Relaxed structures: Ta

Films of Ta with (001) faces were cut to different thicknesses. Each has the bulk's composition, and bare surfaces. The in-plane lattice was held at the bulk's, and all atoms relaxed.

The (001) surface of Ta (Im-3m), 4.9 Å film, relaxed in PBEsol (Quantum ESPRESSO):
3
Lattice="3.2791 0 0 0 3.2791 0 0 0 16.2849" pbc="T T F"
Ta 1.64 1.64 6.716
Ta 0 0 8.142
Ta 1.64 1.64 9.569

The (001) surface of Ta (Im-3m), 8.2 Å film, relaxed in PBEsol (Quantum ESPRESSO):
5
Lattice="3.2791 0 0 0 3.2791 0 0 0 19.5699" pbc="T T F"
Ta 1.64 1.64 6.694
Ta 0 0 8.122
Ta 1.64 1.64 9.785
Ta 0 0 11.448
Ta 1.64 1.64 12.876

The (001) surface of Ta (Im-3m), 11.5 Å film, relaxed in PBEsol (Quantum ESPRESSO):
7
Lattice="3.2791 0 0 0 3.2791 0 0 0 22.8548" pbc="T T F"
Ta 1.64 1.64 6.654
Ta 0 0 8.11
Ta 1.64 1.64 9.752
Ta 0 0 11.427
Ta 1.64 1.64 13.103
Ta 0 0 14.745
Ta 1.64 1.64 16.201

The (001) surface of Ta (Im-3m), 14.8 Å film, relaxed in PBEsol (Quantum ESPRESSO):
9
Lattice="3.2791 0 0 0 3.2791 0 0 0 26.1398" pbc="T T F"
Ta 1.64 1.64 6.676
Ta 0 0 8.12
Ta 1.64 1.64 9.754
Ta 0 0 11.444
Ta 1.64 1.64 13.07
Ta 0 0 14.695
Ta 1.64 1.64 16.385
Ta 0 0 18.02
Ta 1.64 1.64 19.463
